Crystal record: PbSi7C2 (Imm2)

This crystal was built from SnSi7C2 (Imm2; itself made from Si by substitution) by replacing Sn by Pb.

Method
PBEsol: plane-wave DFT (our DFT code), gave the structure
HSE06: hybrid DFT (our DFT code), relaxed for itself
PET-OMat-S: machine-learned potential, relaxed for itself

Computing times, on virtual CPUs of a shared AMD EPYC server
Method | k-points | One run
PBEsol (our DFT code) | 10×10×10 | 1.7 min on 1 CPU
rMS-RPBEl (VASP) | 10×10×10 | not given
HSE06 (our DFT code) | 10×10×10 | 52 s on 16 CPUs
PET-OMat-S | n/a | under 1 s on 1 CPU
One run is the wall time to compute the 10-atom cell from scratch, at fixed geometry with those k-points, plus any analysis of its bands, orbitals and charges, which differs between methods.

A machine-learned potential finds that this structure, once disturbed, distorts and gains at least 19 meV per atom. The formation energy's elemental references include diamond-cubic C. HSE06 tends to make a metal's bands too wide and its moments too large, so a GGA is often nearer to measurement. The density of states is a broadened average over interpolated bands, and can be 20% or more from the value at the Fermi level itself.

Structure
The crystal is orthorhombic (Imm2). Its primitive cell in POSCAR format:
PbSi7C2
1.0
-3.0614 0 0
0 0 -4.9235
1.5307 -10.3562 -2.4618
C Si Pb
2 7 1
Direct
0.7155 0.0135 0.4311
0.2845 0.4446 0.5689
0.2211 0.231 0.4422
0.1268 0.5893 0.2536
0.6259 0.9758 0.2519
0.5 0.1358 0
0.8732 0.8429 0.7464
0.3741 0.2277 0.7481
0.7789 0.6732 0.5578
0 0.6163 0

Properties
Method | Formation energy (eV/atom) | Volume per atom (Å³) | Bulk modulus (GPa) | Density of states at E_F (states/eV per atom)
PBEsol | 0.283 | 15.61 | n/a | 0.21
HSE06 | 0.375 | 15.73 | n/a | 0.16
PET-OMat-S | 0.330 | 16.27 | 93 | n/a

It has no band gap in PBEsol. It has none in HSE06 either. r2SCAN in our DFT code has no result, as it relaxes the parent to another structure. r2SCAN in the program VASP has no result, as it relaxes the parent to another structure.

Stability
At 0 K, PET-OMat-S finds it unstable, with imaginary vibration in a supercell of 80 atoms (down to 120i cm⁻¹). In PBEsol it is unstable against its elements.